Relaxed structures: HfZrO4

In HfZrO4 at 4 GPa, every Hf atom was replaced by Ti or Ge. Each began in the structure of HfZrO4, and the atoms and the lattice relaxed at 4 GPa within its symmetry.

TiZrO4 (P-4m2), at 4 GPa, relaxed in PBEsol (VASP):
{"group": "P-4m2", "cell": {"a": 3.465, "c": 5.089}, "sites": [["O", "2g", 0, 0.5, 0.3226], ["O", "2g", 0, 0.5, 0.7988], ["Ti", "1c", 0.5, 0.5, 0.5], ["Zr", "1a", 0, 0, 0]]}

GeZrO4 (P-4m2), at 4 GPa, relaxed in PBEsol (VASP):
{"group": "P-4m2", "cell": {"a": 3.416, "c": 5.302}, "sites": [["Ge", "1c", 0.5, 0.5, 0.5], ["O", "2g", 0, 0.5, 0.338], ["O", "2g", 0, 0.5, 0.812], ["Zr", "1a", 0, 0, 0]]}
